Relaxed structures: Mg2SeTe

In Mg2SeTe, a fraction x of the Se atoms was replaced by S. Every composition used one cell of 12 atoms with 3 of these sites, and the atoms and the lattice relaxed.

Mg2SeTe (P3m1), relaxed in r2SCAN (VASP):
{"group": "P3m1", "cell": {"a": 4.391, "c": 7.136}, "sites": [["Mg", "1a", 0, 0, 0.9997], ["Mg", "1c", "2/3", "1/3", 0.4597], ["Se", "1c", "2/3", "1/3", 0.0992], ["Te", "1a", 0, 0, 0.607]]}

Mg2SeTe (P3m1), relaxed in PBEsol (VASP):
{"group": "P3m1", "cell": {"a": 4.386, "c": 7.102}, "sites": [["Mg", "1a", 0, 0, 0.9991], ["Mg", "1c", "2/3", "1/3", 0.5403], ["Se", "1c", "2/3", "1/3", 0.9023], ["Te", "1a", 0, 0, 0.3928]]}

Mg2SeTe (P3m1), relaxed in revTPSS (VASP):
{"group": "P3m1", "cell": {"a": 4.413, "c": 7.143}, "sites": [["Mg", "1a", 0, 0, 0.9993], ["Mg", "1c", "2/3", "1/3", 0.5401], ["Se", "1c", "2/3", "1/3", 0.9018], ["Te", "1a", 0, 0, 0.3933]]}

Mg2SeTe (P3m1), relaxed in r2SCAN-L (VASP):
{"group": "P3m1", "cell": {"a": 4.372, "c": 7.118}, "sites": [["Mg", "1a", 0, 0, 0.9995], ["Mg", "1c", "2/3", "1/3", 0.4596], ["Se", "1c", "2/3", "1/3", 0.0992], ["Te", "1a", 0, 0, 0.6072]]}

Mg6Se2STe3 (P31m), relaxed in PBEsol (VASP):
{"group": "P31m", "cell": {"a": 7.536, "c": 7.044}, "sites": [["Mg", "1a", 0, 0, 0.4456], ["Mg", "2b", "1/3", "2/3", 0.4607], ["Mg", "3c", 0, 0.3218, 0.005], ["S", "1a", 0, 0, 0.098], ["Se", "2b", "1/3", "2/3", 0.0963], ["Te", "3c", 0, 0.3294, 0.608]]}

Mg6Se2STe3 (P31m), relaxed in revTPSS (VASP):
{"group": "P31m", "cell": {"a": 7.582, "c": 7.086}, "sites": [["Mg", "1a", 0, 0, 0.4459], ["Mg", "2b", "1/3", "2/3", 0.461], ["Mg", "3c", 0, 0.322, 0.0046], ["S", "1a", 0, 0, 0.0985], ["Se", "2b", "1/3", "2/3", 0.0971], ["Te", "3c", 0, 0.3295, 0.6074]]}

Mg6Se2STe3 (P31m), relaxed in HSE06 (VASP):
{"group": "P31m", "cell": {"a": 7.545, "c": 7.076}, "sites": [["Mg", "1a", 0, 0, 0.4459], ["Mg", "2b", "1/3", "2/3", 0.461], ["Mg", "3c", 0, 0.3221, 0.0035], ["S", "1a", 0, 0, 0.0993], ["Se", "2b", "1/3", "2/3", 0.0981], ["Te", "3c", 0, 0.3295, 0.6075]]}

Mg6SeS2Te3 (P31m), relaxed in PBEsol (VASP):
{"group": "P31m", "cell": {"a": 7.473, "c": 6.99}, "sites": [["Mg", "1a", 0, 0, 0.4615], ["Mg", "2b", "1/3", "2/3", 0.4466], ["Mg", "3c", 0, 0.3452, 0.0089], ["S", "2b", "1/3", "2/3", 0.0969], ["Se", "1a", 0, 0, 0.0949], ["Te", "3c", 0, 0.3372, 0.6088]]}

Mg6SeS2Te3 (P31m), relaxed in r2SCAN-L (VASP):
{"group": "P31m", "cell": {"a": 7.446, "c": 7.01}, "sites": [["Mg", "1a", 0, 0, 0.4618], ["Mg", "2b", "1/3", "2/3", 0.4474], ["Mg", "3c", 0, 0.3453, 0.0062], ["S", "2b", "1/3", "2/3", 0.0992], ["Se", "1a", 0, 0, 0.0971], ["Te", "3c", 0, 0.3371, 0.6086]]}

Mg2STe (P3m1), relaxed in r2SCAN (VASP):
{"group": "P3m1", "cell": {"a": 4.286, "c": 6.975}, "sites": [["Mg", "1a", 0, 0, 0.0106], ["Mg", "1c", "2/3", "1/3", 0.448], ["S", "1c", "2/3", "1/3", 0.098], ["Te", "1a", 0, 0, 0.6089]]}

Mg2STe (P3m1), relaxed in r2SCAN-L (VASP):
{"group": "P3m1", "cell": {"a": 4.264, "c": 6.949}, "sites": [["Mg", "1a", 0, 0, 0.0103], ["Mg", "1c", "2/3", "1/3", 0.448], ["S", "1c", "2/3", "1/3", 0.098], ["Te", "1a", 0, 0, 0.6092]]}

Mg2STe (P3m1), relaxed in HSE06 (VASP):
{"group": "P3m1", "cell": {"a": 4.285, "c": 6.974}, "sites": [["Mg", "1a", 0, 0, 0.0108], ["Mg", "1c", "2/3", "1/3", 0.448], ["S", "1c", "2/3", "1/3", 0.0979], ["Te", "1a", 0, 0, 0.6089]]}
